Relaxed structures: InCu3O2

Biaxial strain was applied to InCu3O2 in the (0001) plane. Positive strain is tensile. Indices refer to the conventional cell of the ordered crystal (R-3m). The atoms and the rest of the lattice relaxed, so that the only stress is the imposed one.

InCu3O2 (R-3m), -1.6% biaxial strain in the (0001) plane, relaxed in PBEsol (VASP):
{"group": "R-3m", "cell": {"a": 5.649, "c": 9.912}, "sites": [["Cu", "9e", 0, 0.5, 0], ["In", "3a", 0, 0, 0], ["O", "6c", 0, 0, 0.2472]]}

InCu3O2 (R-3m), -0.8% biaxial strain in the (0001) plane, relaxed in PBEsol (VASP):
{"group": "R-3m", "cell": {"a": 5.695, "c": 9.821}, "sites": [["Cu", "9e", 0, 0.5, 0], ["In", "3a", 0, 0, 0], ["O", "6c", 0, 0, 0.2494]]}

InCu3O2 (R-3m), +0.8% biaxial strain in the (0001) plane, relaxed in PBEsol (VASP):
{"group": "R-3m", "cell": {"a": 5.786, "c": 9.641}, "sites": [["Cu", "9e", 0, 0.5, 0], ["In", "3a", 0, 0, 0], ["O", "6c", 0, 0, 0.2544]]}

InCu3O2 (R-3m), +1.6% biaxial strain in the (0001) plane, relaxed in PBEsol (VASP):
{"group": "R-3m", "cell": {"a": 5.832, "c": 9.545}, "sites": [["Cu", "9e", 0, 0.5, 0], ["In", "3a", 0, 0, 0], ["O", "6c", 0, 0, 0.2571]]}

InCu3O2 (R-3m), +1.6% biaxial strain in the (0001) plane, other dimensions held, relaxed in PBEsol (VASP):
{"group": "R-3m", "cell": {"a": 5.832, "c": 9.734}, "sites": [["Cu", "9e", 0, 0.5, 0], ["In", "3a", 0, 0, 0], ["O", "6c", 0, 0, 0.2574]]}
